Relaxed structures: Mo2Si5C7

Hydrostatic pressure was applied to Mo2Si5C7. The atoms and the lattice relaxed at each pressure.

Mo2Si5C7 (R3m), at 2 GPa, relaxed in PBEsol (VASP):
{"group": "R3m", "cell": {"a": 3.082, "c": 55.51}, "sites": [["C", "3a", 0, 0, 0.0342], ["C", "3a", 0, 0, 0.2319], ["C", "3a", 0, 0, 0.3223], ["C", "3a", 0, 0, 0.4578], ["C", "3a", 0, 0, 0.6105], ["C", "3a", 0, 0, 0.7461], ["C", "3a", 0, 0, 0.8441], ["Mo", "3a", 0, 0, 0.1943], ["Mo", "3a", 0, 0, 0.8086], ["Si", "3a", 0, 0, 0], ["Si", "3a", 0, 0, 0.2882], ["Si", "3a", 0, 0, 0.4239], ["Si", "3a", 0, 0, 0.5762], ["Si", "3a", 0, 0, 0.7119]]}

Mo2Si5C7 (R3m), at 4 GPa, relaxed in PBEsol (VASP):
{"group": "R3m", "cell": {"a": 3.072, "c": 55.379}, "sites": [["C", "3a", 0, 0, 0.1559], ["C", "3a", 0, 0, 0.254], ["C", "3a", 0, 0, 0.3894], ["C", "3a", 0, 0, 0.5423], ["C", "3a", 0, 0, 0.6777], ["C", "3a", 0, 0, 0.768], ["C", "3a", 0, 0, 0.9659], ["Mo", "3a", 0, 0, 0.1914], ["Mo", "3a", 0, 0, 0.8056], ["Si", "3a", 0, 0, 0.2882], ["Si", "3a", 0, 0, 0.4237], ["Si", "3a", 0, 0, 0.5762], ["Si", "3a", 0, 0, 0.7118], ["Si", "3a", 0, 0, 0]]}

Mo2Si5C7 (R3m), at 8 GPa, relaxed in PBEsol (VASP):
{"group": "R3m", "cell": {"a": 3.054, "c": 55.132}, "sites": [["C", "3a", 0, 0, 0.0341], ["C", "3a", 0, 0, 0.2321], ["C", "3a", 0, 0, 0.3223], ["C", "3a", 0, 0, 0.4576], ["C", "3a", 0, 0, 0.6106], ["C", "3a", 0, 0, 0.7459], ["C", "3a", 0, 0, 0.8441], ["Mo", "3a", 0, 0, 0.1946], ["Mo", "3a", 0, 0, 0.8085], ["Si", "3a", 0, 0, 0], ["Si", "3a", 0, 0, 0.2883], ["Si", "3a", 0, 0, 0.4237], ["Si", "3a", 0, 0, 0.5764], ["Si", "3a", 0, 0, 0.7118]]}
